Relaxed structures: CaBe2Ge2

One point defect at a time was put into CaBe2Ge2: Be vacancy (4-fold site); Ge vacancy (5-fold site). The perfect cell has 30 atoms. Its lattice was held, and the atoms relaxed.

CaBe2Ge2 (P4/nmm), relaxed in PBEsol (GPAW):
{"group": "P4/nmm", "origin": 2, "cell": {"a": 3.997, "c": 9.805}, "sites": [["Be", "2b", 0.25, 0.75, 0.5], ["Be", "2c", 0.25, 0.25, 0.8647], ["Ca", "2c", 0.25, 0.25, 0.2541], ["Ge", "2a", 0.25, 0.75, 0], ["Ge", "2c", 0.25, 0.25, 0.6326]]}

A neutral Be vacancy (4-fold site) in CaBe2Ge2 (P4/nmm), 30-atom cell, relaxed in PBEsol (GPAW):
{"group": "C222", "cell": {"a": 5.652, "b": 16.957, "c": 9.805}, "sites": [["Be", "2d", 0, 0, 0.5], ["Be", "4h", 0, 0.1683, 0.5], ["Be", "4h", 0, 0.332, 0.5], ["Be", "4k", 0.25, 0.25, 0.1351], ["Be", "8l", 0.2498, 0.0836, 0.8602], ["Ca", "4k", 0.25, 0.25, 0.7453], ["Ca", "8l", 0.2492, 0.4173, 0.2625], ["Ge", "2a", 0, 0, 0], ["Ge", "2b", 0, 0.5, 0], ["Ge", "4g", 0, 0.1664, 0], ["Ge", "4g", 0, 0.3344, 0], ["Ge", "4k", 0.25, 0.25, 0.3671], ["Ge", "8l", 0.2484, 0.4165, 0.6259]]}

A neutral Ge vacancy (5-fold site) in CaBe2Ge2 (P4/nmm), 30-atom cell, relaxed in PBEsol (GPAW):
{"group": "Cmm2", "cell": {"a": 5.652, "b": 16.957, "c": 9.805}, "sites": [["Be", "2a", 0, 0, 0.126], ["Be", "2b", 0, 0.5, 0.8661], ["Be", "4c", 0.25, 0.25, 0.501], ["Be", "4e", 0, 0.1658, 0.8667], ["Be", "4e", 0, 0.3324, 0.1314], ["Be", "8f", 0.2423, 0.413, 0.5046], ["Ca", "2a", 0, 0, 0.7487], ["Ca", "2b", 0, 0.5, 0.25], ["Ca", "4e", 0, 0.1663, 0.2509], ["Ca", "4e", 0, 0.332, 0.7531], ["Ge", "2b", 0, 0.5, 0.6268], ["Ge", "4c", 0.25, 0.25, 0.9995], ["Ge", "4e", 0, 0.1652, 0.6309], ["Ge", "4e", 0, 0.3356, 0.365], ["Ge", "8f", 0.2496, 0.4167, 0.9999]]}
